Hexagonal TiIrGa from first principles

TiIrGa was modelled from TiPtGa (P63/mmc) by replacing Pt by Ir.

Method
The geometry is from r2SCAN (VASP, 450 eV cutoff) under symmetry constraints. Values from PBEsol (VASP) and the machine-learned potential MACE-MPA-0 follow a separate relaxation.

Computing times, on virtual CPUs of a shared Intel Xeon server
Method | k-points | One run
r2SCAN (VASP) | 9×9×7 | not given
PBEsol (VASP) | 9×9×7 | not given
rSCAN (GPAW) | 9×9×7 | 2 min on 4 CPUs
MS-B86bl (VASP) | 9×9×7 | not given
MACE-MPA-0 | n/a | under 1 s on 1 CPU
PBEsol+DMFT (w2dynamics) | 14×14×10 | not given
One run is the wall time to compute the 6-atom cell from scratch, at fixed geometry with those k-points, plus any analysis of its bands, orbitals and charges, which differs between methods. DMFT's k-points and times are for primitive cells, which can have fewer atoms, and one run covers its bands and all the iterations of its loop.

The density of states is a broadened average over interpolated bands, and can be 20% or more from the value at the Fermi level itself.

Structure
The crystal is hexagonal (P63/mmc). Its primitive cell in POSCAR format:
TiIrGa
1.0
4.3755 0 0
-2.1878 3.7893 0
0 0 5.3271
Ti Ga Ir
2 2 2
Direct
0 0 0
0 0 0.5
0.3333 0.6667 0.75
0.6667 0.3333 0.25
0.3333 0.6667 0.25
0.6667 0.3333 0.75

Stability
At 0 K, PBEsol finds no imaginary vibration at the zone centre, though MACE-MPA-0 finds it unstable, with imaginary vibration at the zone centre (down to 71i cm⁻¹).

Properties
Property | r2SCAN | PBEsol | MACE-MPA-0
Formation energy (eV/atom) | −0.776 | −0.720 | −0.678
Volume per atom (Å³) | 14.72 | 14.45 | 14.98
Bulk modulus (GPa) | 199 | 203 | 161
Density of states at E_F (states/eV per atom) | 0.58 | 0.56 | n/a
Shear modulus (GPa) | 47 | 56 | 40
Debye temperature from elasticity (K) | 277 | 298 | 256
Highest phonon at Γ (cm⁻¹) | n/a | 321 | 223

It has no band gap in r2SCAN, and the states at the Fermi level are mainly Ti d and Ir d. The hybrid HSE06 in the program VASP has no result, as it failed a test of convergence. Dynamical mean-field theory (PBEsol+DMFT in w2dynamics; U = 3.7 eV and J = 0.57 eV on Ti d) describes the paramagnet at 600 K. Such results depend on U and J. The paramagnet is a Fermi liquid. It has a mass enhancement of 1.2 and no large unscreened d moment.